Relaxed structures: Co3Cu2Al8

In Co3Cu2Al8, one Co atom in 6 (8-fold site) was replaced by Fe, Rh or Ir. All runs used one cell of 26 atoms, in which the atoms and the lattice relaxed.

Co3Cu2Al8 (Cmmm), relaxed in PBEsol:
{"group": "Cmmm", "cell": {"a": 8.0, "b": 11.356, "c": 4.02}, "sites": [["Al", "4j", 0, 0.1246, 0.5], ["Al", "4j", 0, 0.3834, 0.5], ["Al", "8p", 0.2411, 0.3806, 0], ["Co", "2a", 0, 0, 0], ["Co", "4h", 0.2419, 0, 0.5], ["Cu", "4i", 0, 0.2457, 0]]}

Co3Cu2Al8 (Cmmm), relaxed in HSE06:
{"group": "Cmmm", "cell": {"a": 8.0, "b": 11.396, "c": 4.022}, "sites": [["Al", "4j", 0, 0.1221, 0.5], ["Al", "4j", 0, 0.3845, 0.5], ["Al", "8p", 0.24, 0.3828, 0], ["Co", "2a", 0, 0, 0], ["Co", "4h", 0.2412, 0, 0.5], ["Cu", "4i", 0, 0.2443, 0]]}

Co3Cu2Al8 (Cmmm), relaxed in HISS:
{"group": "Cmmm", "cell": {"a": 7.969, "b": 11.347, "c": 4.006}, "sites": [["Al", "4j", 0, 0.1212, 0.5], ["Al", "4j", 0, 0.3848, 0.5], ["Al", "8p", 0.2397, 0.3835, 0], ["Co", "2a", 0, 0, 0], ["Co", "4h", 0.2408, 0, 0.5], ["Cu", "4i", 0, 0.2436, 0]]}

Fe substituting for Co (8-fold site) in Co3Cu2Al8 (Cmmm), 1 in 6, relaxed in r2SCAN:
{"group": "Imm2", "cell": {"a": 8.067, "b": 11.356, "c": 8.029}, "sites": [["Al", "4d", 0, 0.1158, 0.7508], ["Al", "4d", 0, 0.1239, 0.2506], ["Al", "4d", 0, 0.3761, 0.75], ["Al", "4d", 0, 0.3836, 0.2503], ["Al", "8e", 0.2497, 0.1188, 0.5091], ["Al", "8e", 0.2498, 0.1183, 0.9901], ["Co", "2a", 0, 0, 0.4917], ["Co", "2b", 0, 0.5, 0.5081], ["Co", "2b", 0, 0.5, 0.9926], ["Co", "4c", 0.2494, 0.5, 0.751], ["Cu", "8e", 0.25, 0.2451, 0.2494], ["Fe", "2a", 0, 0, 0.0077]]}

Fe substituting for Co (8-fold site) in Co3Cu2Al8 (Cmmm), 1 in 6, relaxed in PBEsol:
{"group": "Imm2", "cell": {"a": 8.059, "b": 11.335, "c": 8.019}, "sites": [["Al", "4d", 0, 0.116, 0.7509], ["Al", "4d", 0, 0.1245, 0.2508], ["Al", "4d", 0, 0.3756, 0.7499], ["Al", "4d", 0, 0.3834, 0.2502], ["Al", "8e", 0.2497, 0.1192, 0.5091], ["Al", "8e", 0.2498, 0.1188, 0.9902], ["Co", "2a", 0, 0, 0.4917], ["Co", "2b", 0, 0.5, 0.5081], ["Co", "2b", 0, 0.5, 0.9923], ["Co", "4c", 0.2495, 0.5, 0.7509], ["Cu", "8e", 0.25, 0.2452, 0.2494], ["Fe", "2a", 0, 0, 0.008]]}

Fe substituting for Co (8-fold site) in Co3Cu2Al8 (Cmmm), 1 in 6, relaxed in HSE06:
{"group": "Imm2", "cell": {"a": 8.061, "b": 11.393, "c": 8.013}, "sites": [["Al", "4d", 0, 0.1144, 0.7488], ["Al", "4d", 0, 0.1213, 0.2511], ["Al", "4d", 0, 0.3783, 0.7498], ["Al", "4d", 0, 0.3848, 0.2492], ["Al", "8e", 0.2491, 0.116, 0.5109], ["Al", "8e", 0.2495, 0.1167, 0.9897], ["Co", "2a", 0, 0, 0.0096], ["Co", "2b", 0, 0.5, 0.5076], ["Co", "2b", 0, 0.5, 0.9908], ["Co", "4c", 0.2492, 0.5, 0.7485], ["Cu", "8e", 0.25, 0.2565, 0.7505], ["Fe", "2a", 0, 0, 0.4927]]}

Fe substituting for Co (8-fold site) in Co3Cu2Al8 (Cmmm), 1 in 6, relaxed in HISS:
{"group": "Imm2", "cell": {"a": 8.031, "b": 11.355, "c": 7.979}, "sites": [["Al", "4d", 0, 0.114, 0.7488], ["Al", "4d", 0, 0.1202, 0.2516], ["Al", "4d", 0, 0.3792, 0.7496], ["Al", "4d", 0, 0.3852, 0.2491], ["Al", "8e", 0.2491, 0.1152, 0.5111], ["Al", "8e", 0.2494, 0.1159, 0.9894], ["Co", "2a", 0, 0, 0.0103], ["Co", "2b", 0, 0.5, 0.5076], ["Co", "2b", 0, 0.5, 0.9903], ["Co", "4c", 0.249, 0.5, 0.7482], ["Cu", "8e", 0.2499, 0.2572, 0.7505], ["Fe", "2a", 0, 0, 0.4929]]}

Rh substituting for Co (8-fold site) in Co3Cu2Al8 (Cmmm), 1 in 6, relaxed in r2SCAN:
{"group": "Imm2", "cell": {"a": 8.106, "b": 11.364, "c": 8.072}, "sites": [["Al", "4d", 0, 0.1165, 0.7488], ["Al", "4d", 0, 0.1238, 0.2511], ["Al", "4d", 0, 0.3736, 0.759], ["Al", "4d", 0, 0.3812, 0.2421], ["Al", "8e", 0.242, 0.1214, 0.9911], ["Al", "8e", 0.2492, 0.119, 0.5084], ["Co", "2a", 0, 0, 0.0085], ["Co", "2a", 0, 0, 0.4926], ["Co", "2b", 0, 0.5, 0.9919], ["Co", "4c", 0.2484, 0, 0.2514], ["Cu", "8e", 0.2498, 0.2453, 0.2493], ["Rh", "2b", 0, 0.5, 0.5069]]}

Rh substituting for Co (8-fold site) in Co3Cu2Al8 (Cmmm), 1 in 6, relaxed in PBEsol:
{"group": "Imm2", "cell": {"a": 8.095, "b": 11.351, "c": 8.06}, "sites": [["Al", "4d", 0, 0.1166, 0.7488], ["Al", "4d", 0, 0.1241, 0.2513], ["Al", "4d", 0, 0.373, 0.7589], ["Al", "4d", 0, 0.381, 0.2423], ["Al", "8e", 0.2422, 0.1218, 0.991], ["Al", "8e", 0.2491, 0.1193, 0.5084], ["Co", "2a", 0, 0, 0.0085], ["Co", "2a", 0, 0, 0.4926], ["Co", "2b", 0, 0.5, 0.9919], ["Co", "4c", 0.2486, 0, 0.2513], ["Cu", "8e", 0.2497, 0.2454, 0.2492], ["Rh", "2b", 0, 0.5, 0.5071]]}

Rh substituting for Co (8-fold site) in Co3Cu2Al8 (Cmmm), 1 in 6, relaxed in HSE06:
{"group": "Imm2", "cell": {"a": 8.103, "b": 11.384, "c": 8.067}, "sites": [["Al", "4d", 0, 0.1178, 0.7418], ["Al", "4d", 0, 0.1245, 0.2595], ["Al", "4d", 0, 0.3782, 0.7512], ["Al", "4d", 0, 0.3845, 0.2487], ["Al", "8e", 0.2417, 0.3804, 0.4901], ["Al", "8e", 0.2492, 0.3828, 0.0093], ["Co", "2a", 0, 0, 0.4912], ["Co", "2b", 0, 0.5, 0.5095], ["Co", "2b", 0, 0.5, 0.9918], ["Co", "4c", 0.2482, 0.5, 0.7516], ["Cu", "8e", 0.2497, 0.256, 0.7492], ["Rh", "2a", 0, 0, 0.0077]]}

Rh substituting for Co (8-fold site) in Co3Cu2Al8 (Cmmm), 1 in 6, relaxed in HISS:
{"group": "Imm2", "cell": {"a": 8.073, "b": 11.339, "c": 8.039}, "sites": [["Al", "4d", 0, 0.1152, 0.7487], ["Al", "4d", 0, 0.121, 0.2511], ["Al", "4d", 0, 0.3763, 0.7601], ["Al", "4d", 0, 0.3825, 0.2415], ["Al", "8e", 0.2412, 0.119, 0.9898], ["Al", "8e", 0.2492, 0.1166, 0.5094], ["Co", "2a", 0, 0, 0.0099], ["Co", "2a", 0, 0, 0.4913], ["Co", "2b", 0, 0.5, 0.991], ["Co", "4c", 0.2481, 0, 0.2517], ["Cu", "8e", 0.2497, 0.2433, 0.2492], ["Rh", "2b", 0, 0.5, 0.508]]}

Ir substituting for Co (8-fold site) in Co3Cu2Al8 (Cmmm), 1 in 6, relaxed in r2SCAN:
{"group": "Imm2", "cell": {"a": 8.11, "b": 11.38, "c": 8.075}, "sites": [["Al", "4d", 0, 0.1163, 0.7488], ["Al", "4d", 0, 0.1237, 0.251], ["Al", "4d", 0, 0.3728, 0.7599], ["Al", "4d", 0, 0.3813, 0.2421], ["Al", "8e", 0.2415, 0.1215, 0.9908], ["Al", "8e", 0.2492, 0.1189, 0.5084], ["Co", "2a", 0, 0, 0.0086], ["Co", "2a", 0, 0, 0.4923], ["Co", "2b", 0, 0.5, 0.9921], ["Co", "4c", 0.2488, 0, 0.2517], ["Cu", "8e", 0.2496, 0.2453, 0.2492], ["Ir", "2b", 0, 0.5, 0.5065]]}

Ir substituting for Co (8-fold site) in Co3Cu2Al8 (Cmmm), 1 in 6, relaxed in PBEsol:
{"group": "Imm2", "cell": {"a": 8.1, "b": 11.367, "c": 8.063}, "sites": [["Al", "4d", 0, 0.1189, 0.7423], ["Al", "4d", 0, 0.1278, 0.26], ["Al", "4d", 0, 0.376, 0.7511], ["Al", "4d", 0, 0.3836, 0.2487], ["Al", "8e", 0.2416, 0.3781, 0.4907], ["Al", "8e", 0.249, 0.3808, 0.0084], ["Co", "2a", 0, 0, 0.4922], ["Co", "2b", 0, 0.5, 0.5086], ["Co", "2b", 0, 0.5, 0.9923], ["Co", "4c", 0.249, 0.5, 0.7516], ["Cu", "8e", 0.2495, 0.2546, 0.7491], ["Ir", "2a", 0, 0, 0.0069]]}

Ir substituting for Co (8-fold site) in Co3Cu2Al8 (Cmmm), 1 in 6, relaxed in HSE06:
{"group": "Imm2", "cell": {"a": 8.107, "b": 11.404, "c": 8.071}, "sites": [["Al", "4d", 0, 0.1176, 0.7419], ["Al", "4d", 0, 0.1252, 0.2605], ["Al", "4d", 0, 0.3784, 0.751], ["Al", "4d", 0, 0.3847, 0.2486], ["Al", "8e", 0.2411, 0.3803, 0.4898], ["Al", "8e", 0.2492, 0.3829, 0.0093], ["Co", "2a", 0, 0, 0.4915], ["Co", "2b", 0, 0.5, 0.5095], ["Co", "2b", 0, 0.5, 0.9914], ["Co", "4c", 0.2488, 0.5, 0.7519], ["Cu", "8e", 0.2494, 0.256, 0.7491], ["Ir", "2a", 0, 0, 0.0073]]}

Ir substituting for Co (8-fold site) in Co3Cu2Al8 (Cmmm), 1 in 6, relaxed in HISS:
{"group": "Imm2", "cell": {"a": 8.081, "b": 11.365, "c": 8.039}, "sites": [["Al", "4d", 0, 0.1173, 0.7419], ["Al", "4d", 0, 0.1248, 0.2611], ["Al", "4d", 0, 0.3793, 0.7508], ["Al", "4d", 0, 0.385, 0.2485], ["Al", "8e", 0.2408, 0.381, 0.4893], ["Al", "8e", 0.2492, 0.3837, 0.0095], ["Co", "2a", 0, 0, 0.4912], ["Co", "2b", 0, 0.5, 0.5097], ["Co", "2b", 0, 0.5, 0.991], ["Co", "4c", 0.2491, 0.5, 0.7517], ["Cu", "8e", 0.2493, 0.2567, 0.7491], ["Ir", "2a", 0, 0, 0.0079]]}
